Orthorhombic LiVPO from first principles

This crystal was derived from LiMnAsO (Pmma) by replacing As by P, then replacing Mn by V.

The geometry is from r2SCAN (VASP, 520 eV cutoff) under symmetry constraints. Values from PBEsol (VASP) and the machine-learned potential PET-OMat-S follow a separate relaxation.

Computing times, on virtual CPUs of a shared Intel Xeon server
Method | k-points | One run
r2SCAN (VASP) | 6×5×6 | not given
PBEsol (VASP) | 6×5×6 | not given
HSE06 (VASP) | 3×3×3 | not given
PET-OMat-S | n/a | under 1 s on 1 CPU
PBEsol+DMFT (w2dynamics) | 12×6×6 | 6.3 min on 8 CPUs
One run is the wall time to compute the 16-atom cell from scratch, at fixed geometry with those k-points, plus any analysis of its bands, orbitals and charges, which differs between methods. DMFT's k-points and times are for primitive cells, which can have fewer atoms, and one run covers its bands and all the iterations of its loop.

The formation energy's elemental references include orthorhombic P. The density of states is a broadened average over interpolated bands, and can be 20% or more from the value at the Fermi level itself.

The crystal is orthorhombic, Pmma (No. 51), with a = 5.456 Å, b = 3.128 Å, c = 6.238 Å. Its sites are Li 2e (1/4, 0, 0.374); O 2f (1/4, 1/2, 0.210); V 2b (0, 1/2, 0); P 2e (3/4, 0, 0.214).

Formation energy (eV/atom): r2SCAN gives −1.502, PBEsol gives −1.388
Volume per atom (Å³): r2SCAN gives 13.31, PBEsol gives 13.09, PET-OMat-S gives 14.23
Bulk modulus (GPa): PET-OMat-S gives 65
Density of states within 0.4 eV of E_F (states/eV per atom): r2SCAN gives 0.54, PBEsol gives 0.61

It has no band gap in r2SCAN, and the states at the Fermi level are mainly V d. Dynamical mean-field theory (PBEsol+DMFT in w2dynamics; U = 5.8 eV and J = 0.64 eV on V d; a static U of 8 eV on O p and 2 eV on P p) describes the paramagnet at 600 K. Such results depend on U and J, and some true Mott insulators stay metals. The paramagnet is a Fermi liquid. It has a mass enhancement of 1.7 and no large unscreened d moment.

At 0 K, PET-OMat-S finds no imaginary vibration at the zone centre.